Relaxed structures: Cd2SeS

One point defect at a time was put into Cd2SeS: Se vacancy; S-on-Se antisite; S vacancy. The perfect cell has 32 atoms. Its lattice was held, and the atoms relaxed.

A neutral Se vacancy in Cd2SeS (P-4m2), 32-atom cell, relaxed in PBEsol (Quantum ESPRESSO):
31
Lattice="5.9622 5.9577 -5.9622 -5.9622 5.9577 -5.9622 5.9622 5.9577 5.9622" pbc="T T T"
S 1.433 7.46 -7.446
Cd -0.117 6.014 -5.965
Cd 2.972 14.707 -5.968
Cd 2.96 8.88 -5.93
S -1.624 7.533 -4.538
S 4.518 7.485 -4.477
S 4.558 13.264 -4.529
Se 1.452 10.447 -4.446
Cd 6.288 9.161 -3.478
Cd -2.96 6.045 -2.965
Cd 3.036 6.049 -2.966
Cd -0.001 8.749 -2.995
Cd 5.851 14.829 -2.99
Cd 3.001 12.007 -2.931
Se 4.595 10.338 -1.653
S 7.392 7.533 -1.629
Se -1.458 4.455 -1.463
Se -1.5 10.368 -1.505
S 1.491 1.527 -1.449
Se 4.314 4.38 -1.372
S 1.438 7.307 -1.409
Cd 5.965 6.014 -0.122
Cd 2.978 8.871 -0.116
Cd 0.005 0.049 0
Cd 2.489 3.204 0.321
Cd 0.256 5.59 0.251
S 4.484 7.46 1.428
Se 7.483 10.447 1.447
Se 1.503 10.387 1.498
Cd 6 8.88 2.955
Cd 3.186 6.264 3.181

A neutral S-on-Se antisite in Cd2SeS (P-4m2), 32-atom cell, relaxed in PBEsol (Quantum ESPRESSO):
{"group": "I-42m", "cell": {"a": 11.924, "c": 11.915}, "sites": [["Cd", "8i", 0.121, 0.121, 0.3734], ["Cd", "8i", 0.1256, 0.1256, 0.8689], ["Cd", "16j", 0.1246, 0.3741, 0.1318], ["S", "2b", 0, 0, 0.5], ["S", "16j", 0.0001, 0.2487, 0.2516], ["Se", "2a", 0, 0, 0], ["Se", "4c", 0, 0.5, 0], ["Se", "8i", 0.2489, 0.2489, 0.4998]]}

A neutral S vacancy in Cd2SeS (P-4m2), 32-atom cell, relaxed in PBEsol (Quantum ESPRESSO):
31
Lattice="5.9622 5.9577 -5.9622 -5.9622 5.9577 -5.9622 5.9622 5.9577 5.9622" pbc="T T T"
Se 1.381 10.569 -10.533
Cd -0.005 8.971 -8.911
S 1.495 13.384 -7.422
Cd 2.955 8.835 -5.971
Cd -0.01 6.06 -5.856
S 4.493 7.44 -4.5
S -1.621 7.517 -4.535
Se 1.411 10.41 -4.493
S 4.518 13.479 -4.526
Se 1.389 4.367 -4.328
Cd 3.326 11.676 -3.333
Cd -2.98 5.995 -3.011
Cd 3.013 5.987 -3.02
Cd 5.964 8.835 -2.962
Cd -0.116 8.874 -2.942
Cd 0.217 2.649 -2.541
Se -1.482 4.442 -1.485
S 1.518 7.48 -1.525
S 7.415 13.384 -1.503
Se 4.321 4.367 -1.396
Se 4.486 10.41 -1.418
Se 10.526 10.569 -1.389
Cd 0.277 0.551 -0.284
Cd 2.534 2.649 -0.225
Cd 0.043 6.044 -0.05
Cd 5.849 6.06 0.003
Cd 8.904 8.971 -0.002
Cd 2.935 8.874 0.108
Se 1.478 4.442 1.475
S 4.528 7.517 1.613
Cd 3.003 5.995 2.973
